Computed properties of Zn2CdHg3O6 (P1)

This crystal was derived from MgCd2O3 (Cc) by replacing Mg by Zn, then replacing 75% of the Cd by Hg in an ordered pattern.

Our DFT code relaxed the cell in PBEsol, with our DFT code's soft PAW datasets, plane waves to 420 eV, Gaussian smearing of 0.02 eV. A copy was also relaxed with the hybrid HSE06 (our DFT code) and the machine-learned potential MACE-MPA-0+D3(BJ).

Computing times, on virtual CPUs of a shared Intel Xeon server
Method | k-points | One run
PBEsol (our DFT code) | 5×5×5 | 3.3 min on 1 CPU
r2SCAN (our DFT code) | 5×5×5 | 2.7 min on 1 CPU
HSE06 (our DFT code) | 3×3×3 | 3.4 min on 1 CPU
HSE06 (VASP) | 3×3×3 | not given
MACE-MPA-0+D3(BJ) | n/a | under 1 s on 1 CPU
One run is the wall time to compute the 12-atom cell from scratch, at fixed geometry with those k-points, plus any analysis of its bands, orbitals and charges, which differs between methods. Semilocal runs correct the energies, forces and stresses of HSE06 (our DFT code) for a coarse k-mesh, and a single run's time leaves them out.

Spin-orbit coupling is left out of the properties listed below, though the crystal holds Hg. The HSE06 k-mesh is coarse, which can put its gap about 0.1 eV off.

The crystal is triclinic, P1 (No. 1), with a = 5.909 Å, b = 5.965 Å, c = 6.133 Å, α = 61.2°, β = 81.4°, γ = 72.0°. Its sites are O (0.652, 0.165, 0.874), (0.148, 0.046, 0.128), (0.097, 0.341, 0.534), (0.606, 0.890, 0.455), (0.612, 0.567, 0.170), (0.106, 0.728, 0.843); Zn (0.002, 0.072, 0.845), (0.499, 0.920, 0.154); Hg (0.499, 0.257, 0.518), (0.013, 0.762, 0.487), (0.515, 0.592, 0.820); Cd (0.003, 0.409, 0.172).

At 0 K, PBEsol finds no imaginary vibration at the zone centre. Its PBEsol energy of mixing from ZnCd2O3 and ZnHg2O3 in the Cc structure is +3 meV/atom.

Property | PBEsol | HSE06 | MACE-MPA-0+D3(BJ)
Band gap (eV) | 0.05 | 0.30 | n/a
Formation energy (eV/atom) | −0.756 | −0.719 | −0.876
Volume per atom (Å³) | 15.02 | 15.23 | 15.63
Bulk modulus (GPa) | 102 | n/a | 101

The PBEsol gap is so narrow that the bands may be crossed or inverted.